Relaxed structures: Hf4ZnInC2

In Hf4ZnInC2, one In atom in 4 was replaced by Ge or Cd. All runs used one cell of 32 atoms, in which the atoms and the lattice relaxed.

Hf4ZnInC2 (P-6m2), relaxed in HSE06:
{"group": "P-6m2", "cell": {"a": 3.289, "c": 14.63}, "sites": [["C", "2i", "2/3", "1/3", 0.2457], ["Hf", "2g", 0, 0, 0.329], ["Hf", "2h", "1/3", "2/3", 0.16], ["In", "1d", "1/3", "2/3", 0.5], ["Zn", "1a", 0, 0, 0]]}

Ge substituting for In in Hf4ZnInC2 (P-6m2), 1 in 4, relaxed in r2SCAN:
{"group": "P-6m2", "cell": {"a": 6.568, "c": 14.33}, "sites": [["C", "2i", "2/3", "1/3", 0.2471], ["C", "6n", 0.1662, 0.3323, 0.2463], ["Ge", "1b", 0, 0, 0.5], ["Hf", "2g", 0, 0, 0.1584], ["Hf", "2h", "1/3", "2/3", 0.3299], ["Hf", "6n", 0.3319, 0.1659, 0.3329], ["Hf", "6n", 0.5006, 0.0013, 0.1586], ["In", "3k", 0.0049, 0.5025, 0.5], ["Zn", "1c", "1/3", "2/3", 0], ["Zn", "3j", 0.3345, 0.1673, 0]]}

Ge substituting for In in Hf4ZnInC2 (P-6m2), 1 in 4, relaxed in PBEsol:
{"group": "P-6m2", "cell": {"a": 6.518, "c": 14.256}, "sites": [["C", "2i", "2/3", "1/3", 0.247], ["C", "6n", 0.1662, 0.3324, 0.246], ["Ge", "1b", 0, 0, 0.5], ["Hf", "2g", 0, 0, 0.1583], ["Hf", "2h", "1/3", "2/3", 0.33], ["Hf", "6n", 0.3318, 0.1659, 0.3329], ["Hf", "6n", 0.5006, 0.0013, 0.1587], ["In", "3k", 0.0043, 0.5021, 0.5], ["Zn", "1c", "1/3", "2/3", 0], ["Zn", "3j", 0.3345, 0.1672, 0]]}

Ge substituting for In in Hf4ZnInC2 (P-6m2), 1 in 4, relaxed in HSE06:
{"group": "P-6m2", "cell": {"a": 6.571, "c": 14.473}, "sites": [["C", "2i", "2/3", "1/3", 0.2488], ["C", "6n", 0.1662, 0.3325, 0.2481], ["Ge", "1b", 0, 0, 0.5], ["Hf", "2g", 0, 0, 0.1617], ["Hf", "2h", "1/3", "2/3", 0.3309], ["Hf", "6n", 0.332, 0.166, 0.3336], ["Hf", "6n", 0.5006, 0.0012, 0.1618], ["In", "3k", 0.0046, 0.5023, 0.5], ["Zn", "1c", "1/3", "2/3", 0], ["Zn", "3j", 0.3337, 0.1669, 0]]}

Cd substituting for In in Hf4ZnInC2 (P-6m2), 1 in 4, relaxed in r2SCAN:
{"group": "P-6m2", "cell": {"a": 6.566, "c": 14.523}, "sites": [["C", "2i", "2/3", "1/3", 0.2444], ["C", "6n", 0.1666, 0.3333, 0.2434], ["Cd", "1b", 0, 0, 0.5], ["Hf", "2g", 0, 0, 0.156], ["Hf", "2h", "1/3", "2/3", 0.3279], ["Hf", "6n", 0, 0.5, 0.1568], ["Hf", "6n", 0.3318, 0.1659, 0.3278], ["In", "3k", 0.0014, 0.5007, 0.5], ["Zn", "1c", "1/3", "2/3", 0], ["Zn", "3j", 0.3377, 0.1689, 0]]}

Cd substituting for In in Hf4ZnInC2 (P-6m2), 1 in 4, relaxed in PBEsol:
{"group": "P-6m2", "cell": {"a": 6.515, "c": 14.436}, "sites": [["C", "2i", "2/3", "1/3", 0.2443], ["C", "6n", 0.1666, 0.3332, 0.2433], ["Cd", "1b", 0, 0, 0.5], ["Hf", "2g", 0, 0, 0.1562], ["Hf", "2h", "1/3", "2/3", 0.328], ["Hf", "6n", 0, 0.5, 0.1569], ["Hf", "6n", 0.3319, 0.1659, 0.3281], ["In", "3k", 0.0018, 0.5009, 0.5], ["Zn", "1c", "1/3", "2/3", 0], ["Zn", "3j", 0.3366, 0.1683, 0]]}

Cd substituting for In in Hf4ZnInC2 (P-6m2), 1 in 4, relaxed in HSE06:
{"group": "P-6m2", "cell": {"a": 6.57, "c": 14.674}, "sites": [["C", "2i", "2/3", "1/3", 0.2459], ["C", "6n", 0.1667, 0.3334, 0.2451], ["Cd", "1b", 0, 0, 0.5], ["Hf", "2g", 0, 0, 0.1593], ["Hf", "2h", "1/3", "2/3", 0.3285], ["Hf", "6n", 0.0001, 0.5, 0.1598], ["Hf", "6n", 0.3319, 0.1659, 0.3285], ["In", "3k", 0.0014, 0.5007, 0.5], ["Zn", "1c", "1/3", "2/3", 0], ["Zn", "3j", 0.3348, 0.1674, 0]]}
